Crystal record: Mn2CoNi4 (Imm2)

Mn2CoNi4 was built from Fe2PtNi4 (Imm2; itself made from Ni by substitution) by replacing Pt by Co, then replacing Fe by Mn.

Method
Structure relaxed by PBEsol in a DFT program. Also run on that structure: the hybrid HSE06 and the hybrid HSE12s. Relaxed separately: the machine-learned potential MACE-MPA-0.

Computing times, on virtual CPUs of a shared AMD EPYC server
Method | k-points | One run
PBEsol | 14×14×14 | 2.9 min on 4 CPUs
HSE06 | 11×11×11 | 5 min on 16 CPUs
HSE12s | 11×11×11 | 2.3 min on 16 CPUs
MACE-MPA-0 | n/a | under 1 s on 1 CPU
PBEsol+DMFT (w2dynamics) | 14×14×14 | not given
One run is the wall time to compute the 7-atom cell from scratch, at fixed geometry with those k-points, plus any analysis of its bands, orbitals and charges, which differs between methods. DMFT's k-points and times are for primitive cells, which can have fewer atoms, and one run covers its bands and all the iterations of its loop.

The formation energy's elemental references include antiferromagnetic fcc Mn. HSE06 tends to make a metal's bands too wide and its moments too large, so a GGA is often nearer to measurement. HSE12s tends to make a metal's bands too wide and its moments too large, so a GGA is often nearer to measurement. HSE12s is a refit of the screened hybrid HSE06, with more exact exchange of half the range. The density of states is a broadened average over interpolated bands, and can be 20% or more from the value at the Fermi level itself. The spins were started parallel, and another order may lie lower.

Properties
Property | Method and value
Formation energy (eV/atom) | MACE-MPA-0 gives −0.005
Spin moment per atom (μB) | HSE06 gives 1.76, HSE12s gives 1.88
Volume per atom (Å³) | MACE-MPA-0 gives 11.44
Bulk modulus (GPa) | MACE-MPA-0 gives 140
Density of states at E_F (states/eV per atom) | HSE06 gives 0.30, HSE12s gives 0.27

r2SCAN in a DFT program has no result, as it relaxes the crystal to another structure. Dynamical mean-field theory (PBEsol+DMFT in w2dynamics; U = 7.3 eV and J = 0.88 eV on Co d; U = 6 eV and J = 0.76 eV on Mn d; U = 8.5 eV and J = 0.93 eV on Ni d) describes the paramagnet at 600 K. Such results depend on U and J. The paramagnet is a metal whose carriers scatter off the localised d electrons of Mn, so no mass enhancement is given. It has unscreened d moments of up to 2.7 μB.

Stability
At 0 K, MACE-MPA-0 finds no imaginary vibration in a supercell of 56 atoms.

Structure
The crystal is orthorhombic (Imm2). Its primitive cell in POSCAR format:
Mn2CoNi4
1.0
-2.454 0 0
0 3.4958 0
1.227 -1.7479 -8.5918
Mn Ni Co
2 4 1
Direct
0.7134 0.7134 0.4268
0.8567 0.8567 0.7134
0.0012 0.0012 0.0025
0.5715 0.5715 0.143
0.2841 0.2841 0.5682
0.4291 0.4291 0.8582
0.1439 0.1439 0.2879